Relaxed structures: TiWAgCu2

In TiWAgCu2, every W atom was replaced by Mo or Ta. Each began in the structure of TiWAgCu2, and the atoms and the lattice relaxed within its symmetry.

TiWAgCu2 (I4mm), relaxed in LAK (VASP):
{"group": "I4mm", "cell": {"a": 2.772, "c": 19.89}, "sites": [["Ag", "2a", 0, 0, 0.2053], ["Cu", "2a", 0, 0, 0.8066], ["Cu", "2a", 0, 0, 0.9962], ["Ti", "2a", 0, 0, 0.4014], ["W", "2a", 0, 0, 0.5905]]}

TiWAgCu2 (I4mm), relaxed in rev-vdW-DF2 (CP2K):
{"group": "I4mm", "cell": {"a": 2.734, "c": 19.579}, "sites": [["Ag", "2a", 0, 0, 0.2046], ["Cu", "2a", 0, 0, 0.8054], ["Cu", "2a", 0, 0, 0.9971], ["Ti", "2a", 0, 0, 0.4008], ["W", "2a", 0, 0, 0.5921]]}

TiMoAgCu2 (I4mm), relaxed in PBEsol (ABINIT):
{"group": "I4mm", "cell": {"a": 2.692, "c": 19.479}, "sites": [["Ag", "2a", 0, 0, 0.2053], ["Cu", "2a", 0, 0, 0.8046], ["Cu", "2a", 0, 0, 0.9969], ["Mo", "2a", 0, 0, 0.5926], ["Ti", "2a", 0, 0, 0.4007]]}

TiMoAgCu2 (I4mm), relaxed in LAK (VASP):
{"group": "I4mm", "cell": {"a": 2.764, "c": 20.058}, "sites": [["Ag", "2a", 0, 0, 0.2058], ["Cu", "2a", 0, 0, 0.8069], ["Cu", "2a", 0, 0, 0.9953], ["Mo", "2a", 0, 0, 0.5902], ["Ti", "2a", 0, 0, 0.4019]]}

TiMoAgCu2 (I4mm), relaxed in rev-vdW-DF2 (CP2K):
{"group": "I4mm", "cell": {"a": 2.718, "c": 19.796}, "sites": [["Ag", "2a", 0, 0, 0.205], ["Cu", "2a", 0, 0, 0.8054], ["Cu", "2a", 0, 0, 0.9964], ["Mo", "2a", 0, 0, 0.5922], ["Ti", "2a", 0, 0, 0.401]]}

TiTaAgCu2 (I4mm), relaxed in PBEsol (ABINIT):
{"group": "I4mm", "cell": {"a": 2.772, "c": 19.058}, "sites": [["Ag", "2a", 0, 0, 0.2082], ["Cu", "2a", 0, 0, 0.8054], ["Cu", "2a", 0, 0, 0.9944], ["Ta", "2a", 0, 0, 0.5926], ["Ti", "2a", 0, 0, 0.3994]]}

TiTaAgCu2 (I4mm), relaxed in LAK (VASP):
{"group": "I4mm", "cell": {"a": 2.849, "c": 19.588}, "sites": [["Ag", "2a", 0, 0, 0.2081], ["Cu", "2a", 0, 0, 0.8078], ["Cu", "2a", 0, 0, 0.9935], ["Ta", "2a", 0, 0, 0.5903], ["Ti", "2a", 0, 0, 0.4003]]}

TiTaAgCu2 (I4mm), relaxed in rev-vdW-DF2 (CP2K):
{"group": "I4mm", "cell": {"a": 2.797, "c": 19.333}, "sites": [["Ag", "2a", 0, 0, 0.2075], ["Cu", "2a", 0, 0, 0.8065], ["Cu", "2a", 0, 0, 0.9942], ["Ta", "2a", 0, 0, 0.592], ["Ti", "2a", 0, 0, 0.3998]]}
